Zr4N3O (Cmmm)

Zr4N3O was built from Zr4C3O (Cmmm) by replacing C by N.

How was it computed?
The DFT code relaxed the cell in r2SCAN, with the DFT code's soft PAW datasets, plane waves to 500 eV, Gaussian smearing of 0.1 eV. A copy was also relaxed with the hybrid HSE06, PBEsol and the machine-learned potential SevenNet-0.

Computing times, on virtual CPUs of a shared AMD EPYC server
Method | k-points | One run
r2SCAN | 7×7×11 | 64 s on 1 CPU
PBEsol | 7×7×11 | 30 s on 1 CPU
r2SCAN (second run) | 7×7×11 | 38 s on 1 CPU
HSE06 | 6×6×9 | 45 s on 4 CPUs
SevenNet-0 | n/a | under 1 s on 1 CPU
One run is the wall time to compute the 8-atom cell from scratch, at fixed geometry with those k-points, plus any analysis of its bands, orbitals and charges, which differs between methods.

HSE06 tends to make a metal's bands too wide and its moments too large, so a GGA is often nearer to measurement. The density of states is a broadened average over interpolated bands, and can be 20% or more from the value at the Fermi level itself.

Where are the atoms?
The crystal is orthorhombic (Cmmm). Its primitive cell in POSCAR format:
Zr4N3O
1.0
3.2408 -4.5905 0
3.2408 4.5905 0
0 0 3.2544
N O Zr
3 1 4
Direct
0.5 0.5 0.5
0 0.5 0
0.5 0 0
0 0 0.5
0.2656 0.2656 0
0.7344 0.7344 0
0.7415 0.2585 0.5
0.2585 0.7415 0.5

What does the calculation predict?
Property | r2SCAN | HSE06 | PBEsol | SevenNet-0
Formation energy (eV/atom) | −2.121 | −2.012 | −2.108 | −1.849
Volume per atom (Å³) | 12.10 | 11.92 | 11.81 | 12.25
Bulk modulus (GPa) | 239 | 245 | 248 | 248
Density of states within 0.4 eV of E_F (states/eV per atom) | 0.33 | 0.29 | 0.35 | n/a
Shear modulus (GPa) | 128 | 136 | 135 | 77
Debye temperature from elasticity (K) | 607 | 624 | 620 | 475

It has no band gap in r2SCAN, and the states at the Fermi level are mainly Zr d. It has none in HSE06 either.

What is known of its stability?
At 0 K, PBEsol finds no imaginary vibration at the zone centre, though SevenNet-0 finds it unstable, with imaginary vibration at the zone centre (down to 182i cm⁻¹).